Relaxed structures: MnS

One point defect at a time was put into strained MnS: S vacancy; Mn vacancy; C interstitial. The perfect cell has 32 atoms. Its lattice was held, and the atoms relaxed.

MnS (I-4m2), under +2% of biaxial strain in the (001) plane, spin-polarized, relaxed in PBE (VASP):
{"group": "I-4m2", "cell": {"a": 3.996, "c": 5.22}, "sites": [["Mn", "2a", 0, 0, 0], ["S", "2d", 0, 0.5, 0.75]]}

A neutral S vacancy in MnS (I-4m2), under +2% of biaxial strain in the (001) plane, 32-atom cell, spin-polarized, relaxed in PBE (VASP):
{"group": "I-42m", "cell": {"a": 11.302, "c": 10.44}, "sites": [["Mn", "8i", 0.1065, 0.1065, 0.6005], ["Mn", "8i", 0.1266, 0.1266, 0.1258], ["Mn", "16j", 0.1255, 0.374, 0.3724], ["S", "2a", 0, 0, 0], ["S", "4c", 0, 0.5, 0], ["S", "8i", 0.2451, 0.2451, 0.5022], ["S", "16j", 0.0034, 0.2442, 0.7442]]}

A neutral Mn vacancy in MnS (I-4m2), under +2% of biaxial strain in the (001) plane, 32-atom cell, spin-polarized, relaxed in PBE (VASP):
{"group": "I-42m", "cell": {"a": 11.302, "c": 10.44}, "sites": [["Mn", "2b", 0, 0, 0.5], ["Mn", "4c", 0, 0.5, 0], ["Mn", "8i", 0.2492, 0.2492, 0.4964], ["Mn", "16j", 0.0057, 0.2491, 0.7506], ["S", "8i", 0.1236, 0.1236, 0.3707], ["S", "8i", 0.1311, 0.1311, 0.8718], ["S", "16j", 0.1231, 0.3733, 0.1256]]}

A neutral C interstitial in MnS (I-4m2), under +2% of biaxial strain in the (001) plane, 32-atom cell, spin-polarized, relaxed in PBE (VASP):
{"group": "I-42m", "cell": {"a": 11.302, "c": 10.44}, "sites": [["C", "2b", 0, 0, 0.5], ["Mn", "4d", 0, 0.5, 0.25], ["Mn", "4e", 0, 0, 0.2941], ["Mn", "8f", 0, 0.2551, 0], ["Mn", "8g", 0, 0.1918, 0.5], ["Mn", "8i", 0.2279, 0.2279, 0.2725], ["S", "8i", 0.1144, 0.1144, 0.1296], ["S", "8i", 0.1444, 0.1444, 0.6511], ["S", "16j", 0.1114, 0.3638, 0.3884]]}
